Relaxed structures: Y3Sc4InN8

One point defect at a time was put into Y3Sc4InN8: N vacancy (site 4 of 4); Sc vacancy (site 1 of 3). The perfect cell has 32 atoms. Its lattice was held, and the atoms relaxed.

A neutral N vacancy (site 4 of 4) in Y3Sc4InN8 (P-4m2), 32-atom cell, relaxed in r2SCAN:
31
Lattice="4.6929 -4.6929 0 -4.6929 -4.6929 0 0 -4.6929 -9.3128" pbc="T T T"
Y -2.346 -7.039 -9.299
Y 2.346 -7.039 -9.299
N -2.377 -9.386 -9.194
N 2.377 -9.386 -9.194
N 0 -9.386 -7.068
Y 0 -11.717 -6.933
Sc -2.201 -9.386 -6.939
Sc 2.201 -9.386 -6.939
Y 0 -7.054 -6.933
N -2.346 -7.039 -6.876
N 2.346 -7.039 -6.876
In 0 -4.693 -4.788
N -2.291 -9.386 -4.734
N 2.291 -9.386 -4.734
In 0 -9.386 -4.588
Sc -2.346 -7.039 -4.646
N 0 -7.046 -4.578
Sc 2.346 -7.039 -4.646
N 0 -2.34 -4.578
N -2.346 -7.039 -2.432
Sc 0 -7.009 -2.352
N 2.346 -7.039 -2.432
Y -2.331 -4.693 -2.384
Y 2.331 -4.693 -2.384
Sc 0 -2.377 -2.352
N 0 -9.386 -2.223
N 0 -4.693 -2.241
Sc 0 -9.386 -0.153
N 0 -7.058 -0.058
N 0 -2.328 -0.058
Sc 0 -4.693 -0.023

A neutral N vacancy (site 4 of 4) in Y3Sc4InN8 (P-4m2), 32-atom cell, relaxed in PBEsol:
31
Lattice="4.6605 -4.6605 0 -4.6605 -4.6605 0 0 -4.6605 -9.2579" pbc="T T T"
Y -2.33 -6.991 -9.245
Y 2.33 -6.991 -9.245
N -2.363 -9.321 -9.14
N 2.363 -9.321 -9.14
N 0 -9.321 -7.037
Y 0 -11.636 -6.893
Sc -2.188 -9.321 -6.902
Sc 2.188 -9.321 -6.902
Y 0 -7.006 -6.893
N -2.33 -6.991 -6.838
N 2.33 -6.991 -6.838
In 0 -4.661 -4.759
N -2.279 -9.321 -4.707
N 2.279 -9.321 -4.707
In 0 -9.321 -4.563
Sc -2.33 -6.991 -4.62
N 0 -6.995 -4.554
Sc 2.33 -6.991 -4.62
N 0 -2.326 -4.554
N -2.33 -6.991 -2.417
N 2.33 -6.991 -2.417
Y -2.316 -4.661 -2.369
Y 2.316 -4.661 -2.369
Sc 0 -6.963 -2.333
Sc 0 -2.358 -2.333
N 0 -9.321 -2.201
N 0 -4.661 -2.22
Sc 0 -9.321 -0.144
N 0 -7.011 -0.057
N 0 -2.311 -0.057
Sc 0 -4.661 -0.022

A neutral N vacancy (site 4 of 4) in Y3Sc4InN8 (P-4m2), 32-atom cell, relaxed in r2SCAN+D3(BJ):
31
Lattice="4.6758 -4.6758 0 -4.6758 -4.6758 0 0 -4.6758 -9.2819" pbc="T T T"
Y -2.338 -7.014 -9.269
Y 2.338 -7.014 -9.269
N -2.37 -9.352 -9.162
N 2.37 -9.352 -9.162
N 0 -9.352 -7.043
Y 0 -11.679 -6.912
Sc -2.197 -9.352 -6.916
Sc 2.197 -9.352 -6.916
N -2.338 -7.014 -6.854
Y 0 -7.025 -6.912
N 2.338 -7.014 -6.854
In 0 -4.676 -4.769
N -2.286 -9.352 -4.718
N 2.286 -9.352 -4.718
In 0 -9.352 -4.577
Sc -2.338 -7.014 -4.631
N 0 -7.019 -4.563
Sc 2.338 -7.014 -4.631
N 0 -2.332 -4.563
N -2.338 -7.014 -2.423
N 2.338 -7.014 -2.423
Y -2.323 -4.676 -2.375
Y 2.323 -4.676 -2.375
Sc 0 -6.985 -2.343
Sc 0 -2.367 -2.343
N 0 -9.352 -2.217
N 0 -4.676 -2.235
Sc 0 -9.352 -0.147
N 0 -7.032 -0.058
N 0 -2.32 -0.058
Sc 0 -4.676 -0.022

A neutral Sc vacancy (site 1 of 3) in Y3Sc4InN8 (P-4m2), 32-atom cell, spin-polarized, relaxed in r2SCAN:
{"group": "I-42m", "cell": {"a": 6.637, "c": 18.626}, "sites": [["In", "4e", 0, 0, 0.2528], ["N", "4e", 0, 0, 0.133], ["N", "4e", 0, 0, 0.3743], ["N", "8h", 0, 0.5, 0.1299], ["N", "8i", 0.2296, 0.2296, 0.4932], ["N", "8i", 0.2495, 0.2495, 0.2536], ["Sc", "2b", 0, 0, 0.5], ["Sc", "4d", 0, 0.5, 0.25], ["Sc", "8i", 0.2495, 0.2495, 0.3736], ["Y", "4c", 0, 0.5, 0], ["Y", "8i", 0.2452, 0.2452, 0.1246]]}

A neutral Sc vacancy (site 1 of 3) in Y3Sc4InN8 (P-4m2), 32-atom cell, spin-polarized, relaxed in PBEsol (doubtful):
{"group": "I-42m", "cell": {"a": 6.591, "c": 18.516}, "sites": [["In", "4e", 0, 0, 0.2521], ["N", "4e", 0, 0, 0.1321], ["N", "4e", 0, 0, 0.375], ["N", "8h", 0, 0.5, 0.1298], ["N", "8i", 0.2298, 0.2298, 0.4935], ["N", "8i", 0.2492, 0.2492, 0.2536], ["Sc", "2b", 0, 0, 0.5], ["Sc", "4d", 0, 0.5, 0.25], ["Sc", "8i", 0.2496, 0.2496, 0.874], ["Y", "4c", 0, 0.5, 0], ["Y", "8i", 0.2448, 0.2448, 0.1245]]}

A neutral Sc vacancy (site 1 of 3) in Y3Sc4InN8 (P-4m2), 32-atom cell, spin-polarized, relaxed in r2SCAN+D3(BJ):
{"group": "I-42m", "cell": {"a": 6.613, "c": 18.564}, "sites": [["In", "4e", 0, 0, 0.2528], ["N", "4e", 0, 0, 0.1327], ["N", "4e", 0, 0, 0.3745], ["N", "8h", 0, 0.5, 0.1299], ["N", "8i", 0.23, 0.23, 0.4931], ["N", "8i", 0.2495, 0.2495, 0.2536], ["Sc", "2b", 0, 0, 0.5], ["Sc", "4d", 0, 0.5, 0.25], ["Sc", "8i", 0.2498, 0.2498, 0.3737], ["Y", "4c", 0, 0.5, 0], ["Y", "8i", 0.2453, 0.2453, 0.1245]]}
